Cubic Hf4Ir4Bi3Sb from first principles

This crystal was modelled from HfIrSb (F-43m) by replacing 75% of the Sb by Bi in an ordered pattern.

Method
r2SCAN: meta-GGA DFT (our DFT code), gave the structure
HSE06: hybrid DFT (our DFT code), relaxed for itself
PBEsol: plane-wave DFT (our DFT code), relaxed for itself
MACE-MPA-0: machine-learned potential, relaxed for itself

Computing times, on virtual CPUs of a shared AMD EPYC server
Method | k-points | One run
r2SCAN (our DFT code) | 4×4×4 | 57 s on 1 CPU
r2SCAN (VASP) | 4×4×4 | not given
PBEsol (our DFT code) | 4×4×4 | 31 s on 1 CPU
r2SCAN+rVV10 (VASP) | 4×4×4 | not given
r2SCAN-L (VASP) | 4×4×4 | not given
HSE06 (our DFT code) | 3×3×3 | 56 s on 2 CPUs
r2SCANh (VASP) | 3×3×3 | not given
MACE-MPA-0 | n/a | under 1 s on 1 CPU
One run is the wall time to compute the 12-atom cell from scratch, at fixed geometry with those k-points, plus any analysis of its bands, orbitals and charges, which differs between methods. Semilocal runs correct the energies, forces and stresses of HSE06 (our DFT code) and r2SCANh (VASP) for a coarse k-mesh, and a single run's time leaves them out.

Spin-orbit coupling is left out of the properties listed below, though the crystal holds Bi, Ir and Sb. The HSE06 k-mesh is coarse, which can put its gap about 0.1 eV off.

Structure
data_Hf4Ir4Bi3Sb
_symmetry_space_group_name_H-M 'P-43m'
_symmetry_Int_Tables_number 215
_cell_length_a 6.387
_cell_length_b 6.387
_cell_length_c 6.387
_cell_angle_alpha 90
_cell_angle_beta 90
_cell_angle_gamma 90
loop_
_atom_site_label
_atom_site_fract_x
_atom_site_fract_y
_atom_site_fract_z
Bi1 0 0.5 0.5
Sb1 0 0 0
Hf1 0 0 0.5
Hf2 0.5 0.5 0.5
Ir1 0.2464 0.2464 0.2464

Properties
Band gap (eV): r2SCAN gives 0.11, HSE06 gives 0.50, PBEsol gives 0.00
Formation energy (eV/atom): r2SCAN gives −0.784, HSE06 gives −0.897, PBEsol gives −0.663, MACE-MPA-0 gives −0.663
Volume per atom (Å³): r2SCAN gives 21.71, HSE06 gives 21.53, PBEsol gives 21.40, MACE-MPA-0 gives 22.15
Bulk modulus (GPa): PBEsol gives 154, MACE-MPA-0 gives 149
Harmonic-mean electron mass (m_e): HSE06 gives 0.076
Harmonic-mean hole mass (m_e): HSE06 gives 0.16
Shear modulus (GPa): PBEsol gives 63, MACE-MPA-0 gives 62

The r2SCAN gap is so narrow that the bands may be crossed or inverted.

Stability
At 0 K, PBEsol finds no imaginary vibration at the zone centre.